Relaxed structures: Au5Ga2Ge2

In Au5Ga2Ge2, one Ga atom in 6 was replaced by Si, Zn or Cd. All runs used one cell of 27 atoms, in which the atoms and the lattice relaxed.

Au5Ga2Ge2 (C2/m), relaxed in HSE06:
{"group": "C2/m", "cell": {"a": 12.999, "b": 3.723, "c": 8.766, "beta": 123.67}, "sites": [["Au", "2a", 0, 0, 0], ["Au", "4i", 0.0961, 0, 0.7759], ["Au", "4i", 0.1095, 0.5, 0.307], ["Ga", "4i", 0.1662, 0.5, 0.0425], ["Ge", "4i", 0.1486, 0, 0.535]]}

Si substituting for Ga in Au5Ga2Ge2 (C2/m), 1 in 6, relaxed in r2SCAN:
27
Lattice="-6.4129 -5.9727 0.0873 -6.4129 5.9727 0.0873 4.8175 0 -7.0333" pbc="T T T"
Ga 0.175 -4.03 -6.73
Ga 0.175 0.048 -6.73
Ga 0.227 3.982 -6.746
Au 2.41 -0.275 -5.556
Au -4.003 2.266 -5.469
Au -3.959 -1.991 -5.42
Au -1.751 -3.996 -4.788
Au -1.751 0.014 -4.788
Au -1.703 3.982 -4.733
Ge 0.682 -0.012 -3.727
Ge -5.743 -1.991 -3.616
Ge -5.731 2.003 -3.64
Ge -2.269 -1.991 -3.26
Ge -2.229 1.974 -3.21
Ge -8.642 0.017 -3.122
Au -6.228 -3.97 -2.084
Au -6.228 -0.012 -2.084
Au -6.285 3.982 -2.114
Au -4.04 1.992 -1.423
Au -3.949 -1.991 -1.333
Au -10.453 -0.001 -1.336
Si -8.119 3.982 -0.248
Ga -8.281 -4.021 -0.02
Ga -8.281 0.039 -0.02
Au -0.063 -0.013 -0.04
Au -6.475 2.004 0.048
Au -6.413 -1.991 0.06

Si substituting for Ga in Au5Ga2Ge2 (C2/m), 1 in 6, relaxed in PBEsol (doubtful: it relaxed to a cell whose proportions differ from the given one's by over 8%):
27
Lattice="-6.3737 -5.6268 0.0574 -6.3737 5.6268 0.0574 4.7522 0 -7.2578" pbc="T T T"
Ga 0.244 -3.789 -6.951
Ga 0.244 0.038 -6.951
Ga 0.265 3.751 -6.938
Au -3.925 -1.876 -5.569
Au 2.41 -0.29 -5.638
Au -3.964 2.166 -5.581
Au -1.744 -3.797 -5.04
Au -1.744 0.046 -5.04
Au -1.625 3.751 -4.96
Ge 0.629 -0.01 -3.863
Ge -5.692 -1.876 -3.771
Ge -5.744 1.885 -3.806
Ge -2.24 -1.876 -3.406
Ge -8.612 0.007 -3.268
Ge -2.238 1.869 -3.325
Au -6.296 3.751 -2.157
Au -6.245 -3.742 -2.131
Au -6.245 -0.009 -2.131
Au -4.06 1.899 -1.559
Au -3.98 -1.876 -1.535
Au -10.434 -0.023 -1.502
Si -8.201 3.751 -0.298
Ga -8.305 -3.786 -0.103
Ga -8.305 0.035 -0.103
Au -6.361 -1.876 0.048
Au -0.074 -0.022 -0.04
Au -6.448 1.898 0.017

Si substituting for Ga in Au5Ga2Ge2 (C2/m), 1 in 6, relaxed in HSE06:
27
Lattice="-6.4448 -6.0089 0.1114 -6.4448 6.0089 0.1114 4.8683 0 -6.9997" pbc="T T T"
Ga 0.208 -4.072 -6.658
Ga 0.208 0.066 -6.658
Ga 0.264 4.006 -6.671
Au 2.466 -0.296 -5.521
Au -3.978 2.299 -5.41
Au -3.925 -2.003 -5.35
Au -1.771 -4.021 -4.749
Au -1.771 0.015 -4.749
Au -1.701 4.006 -4.691
Ge 0.683 -0.007 -3.724
Ge -5.757 -2.003 -3.577
Ge -5.762 2.01 -3.613
Ge -2.241 -2.003 -3.197
Ge -2.217 1.985 -3.162
Ge -8.662 0.018 -3.051
Au -6.272 4.006 -2.076
Au -6.225 -3.988 -2.041
Au -6.225 -0.018 -2.041
Au -4.089 2.012 -1.414
Au -3.978 -2.003 -1.289
Au -10.534 -0.009 -1.303
Si -8.147 4.006 -0.248
Ga -8.342 -4.046 -0.008
Ga -8.342 0.04 -0.008
Au -0.072 -0.011 -0.046
Au -6.445 -2.003 0.087
Au -6.517 2.014 0.066

Zn substituting for Ga in Au5Ga2Ge2 (C2/m), 1 in 6, relaxed in r2SCAN:
27
Lattice="-6.4921 -5.8546 0.0767 -6.4921 5.8546 0.0767 4.8606 0 -7.0282" pbc="T T T"
Au -8.102 0.006 -6.863
Au -1.61 1.946 -6.94
Ga 0.237 -3.884 -6.713
Ga 0.237 -0.019 -6.713
Ga 0.237 3.903 -6.732
Au 2.479 0.015 -5.519
Au -4.023 -1.952 -5.413
Au -4.013 1.936 -5.442
Au -1.761 -3.88 -4.761
Au -1.761 -0.023 -4.761
Au -1.813 3.903 -4.816
Ge -5.872 -1.952 -3.671
Ge 0.664 -0.008 -3.74
Ge -5.828 1.96 -3.664
Ge -2.301 -1.952 -3.164
Ge -8.777 -0.004 -3.151
Ge -2.285 1.955 -3.228
Au -6.361 -3.913 -2.101
Au -6.361 0.01 -2.101
Au -6.357 3.903 -2.083
Au -4.097 1.938 -1.451
Au -4.124 -1.952 -1.426
Au -10.589 0.013 -1.374
Ga -8.349 -3.914 -0.16
Ga -8.349 0.011 -0.16
Zn -8.332 3.903 -0.166
Au -6.519 -1.952 0.069

Zn substituting for Ga in Au5Ga2Ge2 (C2/m), 1 in 6, relaxed in PBEsol:
27
Lattice="-6.401 -5.7941 0.0579 -6.401 5.7941 0.0579 4.7718 0 -7.052" pbc="T T T"
Au -1.61 1.921 -6.981
Au -8.011 0.011 -6.923
Ga 0.266 -3.844 -6.799
Ga 0.266 -0.019 -6.799
Ga 0.261 3.863 -6.796
Au 2.43 0.003 -5.488
Au -3.976 -1.931 -5.39
Au -3.972 1.928 -5.43
Au -1.806 3.863 -4.902
Au -1.765 -3.845 -4.849
Au -1.765 -0.018 -4.849
Ge -5.848 -1.931 -3.685
Ge 0.599 -0.009 -3.74
Ge -5.802 1.94 -3.682
Ge -2.22 1.939 -3.27
Ge -2.224 -1.931 -3.211
Ge -8.621 -0.008 -3.212
Au -6.267 -3.872 -2.073
Au -6.267 0.009 -2.073
Au -6.261 3.863 -2.054
Au -4.073 -1.931 -1.514
Au -10.454 0.002 -1.469
Au -4.053 1.929 -1.527
Zn -8.259 3.863 -0.167
Ga -8.284 -3.871 -0.14
Ga -8.284 0.008 -0.14
Au -6.422 -1.931 0.054

Zn substituting for Ga in Au5Ga2Ge2 (C2/m), 1 in 6, relaxed in HSE06:
27
Lattice="-6.5016 -5.5638 0.0074 -6.5016 5.5638 0.0074 4.7896 0 -7.2875" pbc="T T T"
Au -8.185 0.014 -7.257
Au -1.683 1.841 -7.264
Ga 0.274 -3.686 -6.973
Ga 0.274 -0.023 -6.973
Ga 0.258 3.709 -6.988
Au 2.468 0.051 -5.655
Au -4.051 -1.855 -5.632
Au -4.034 1.804 -5.647
Au -1.812 3.709 -5.084
Au -1.741 -3.673 -5.032
Au -1.741 -0.036 -5.032
Ge -5.931 -1.855 -3.904
Ge 0.633 -0.009 -3.888
Ge -5.869 1.864 -3.881
Ge -8.83 0.006 -3.397
Ge -2.329 1.849 -3.404
Ge -2.35 -1.855 -3.339
Au -6.461 -3.715 -2.229
Au -6.461 0.006 -2.229
Au -6.463 3.709 -2.206
Au -4.193 -1.855 -1.613
Au -10.672 0.014 -1.636
Au -4.17 1.841 -1.643
Ga -8.468 0.017 -0.313
Ga -1.966 1.838 -0.32
Zn -8.449 3.709 -0.282
Au -6.535 -1.855 -0.005

Cd substituting for Ga in Au5Ga2Ge2 (C2/m), 1 in 6, relaxed in r2SCAN:
27
Lattice="-6.5348 -5.6778 0.0086 -6.5348 5.6778 0.0086 4.8154 0 -7.1971" pbc="T T T"
Au -1.711 -1.893 -7.165
Au -8.182 0.077 -7.117
Au -1.648 1.816 -7.126
Ga 0.259 -3.739 -6.891
Ga 0.259 -0.047 -6.891
Ga 0.169 3.785 -6.937
Au -4.106 -1.893 -5.707
Au 2.441 0.286 -5.581
Au -4.094 1.607 -5.572
Au -1.792 3.785 -4.99
Au -1.766 -3.729 -4.903
Au -1.766 -0.056 -4.903
Ge -5.873 -1.893 -3.888
Ge 0.622 0.014 -3.826
Ge -5.912 1.879 -3.817
Ge -8.923 -0.015 -3.373
Ge -2.389 1.908 -3.381
Ge -2.323 -1.893 -3.251
Au -6.522 -3.768 -2.253
Au -6.522 -0.017 -2.253
Au -6.419 3.785 -2.181
Au -4.282 -1.893 -1.645
Au -10.707 0.032 -1.566
Au -4.172 1.861 -1.575
Ga -8.437 -3.774 -0.382
Ga -8.437 -0.011 -0.382
Cd -8.51 3.785 -0.158

Cd substituting for Ga in Au5Ga2Ge2 (C2/m), 1 in 6, relaxed in PBEsol:
27
Lattice="-6.4468 -5.5415 -0.0124 -6.4468 5.5415 -0.0124 4.7274 0 -7.2721" pbc="T T T"
Au -1.716 -1.847 -7.272
Au -8.097 0.076 -7.241
Au -1.65 1.771 -7.228
Ga 0.207 3.694 -7.06
Ga 0.281 -3.649 -6.997
Ga 0.281 -0.045 -6.997
Au -4.061 -1.847 -5.704
Au 2.406 0.269 -5.589
Au -4.041 1.578 -5.601
Au -1.826 3.694 -5.125
Au -1.743 -3.621 -5.03
Au -1.743 -0.073 -5.03
Ge -5.889 -1.847 -3.949
Ge 0.584 0.011 -3.855
Ge -5.863 1.836 -3.868
Ge -8.768 -0.002 -3.456
Ge -2.321 1.849 -3.444
Ge -2.273 -1.847 -3.308
Au -6.438 -3.679 -2.235
Au -6.438 -0.015 -2.235
Au -6.342 3.694 -2.173
Au -4.229 -1.847 -1.733
Au -10.579 0.058 -1.685
Au -4.132 1.789 -1.672
Ga -8.385 -0.015 -0.375
Ga -1.939 1.862 -0.363
Cd -8.44 3.694 -0.189

Cd substituting for Ga in Au5Ga2Ge2 (C2/m), 1 in 6, relaxed in HSE06:
27
Lattice="-6.5474 -5.5925 0.0059 -6.5474 5.5925 0.0059 4.8216 0 -7.2799" pbc="T T T"
Au -1.74 -1.864 -7.268
Au -8.189 0.065 -7.214
Au -1.641 1.799 -7.22
Ga 0.297 -0.046 -6.952
Ga 0.238 3.728 -7.021
Ga -6.25 1.91 -6.946
Au -4.09 -1.864 -5.681
Au 2.479 0.262 -5.6
Au -4.068 1.602 -5.594
Au -1.841 3.728 -5.089
Au -1.742 -3.664 -5.003
Au -1.742 -0.064 -5.003
Ge -5.96 -1.864 -3.935
Ge 0.619 0.014 -3.871
Ge -5.929 1.851 -3.865
Ge -8.903 -0.001 -3.41
Ge -2.355 1.865 -3.416
Ge -2.354 -1.864 -3.316
Au -6.54 -3.719 -2.236
Au -6.54 -0.009 -2.236
Au -6.451 3.728 -2.198
Au -4.315 -1.864 -1.7
Au -4.2 1.808 -1.654
Au -10.748 0.057 -1.648
Ga -8.512 -0.008 -0.372
Ga -1.965 1.872 -0.378
Cd -8.56 3.728 -0.208
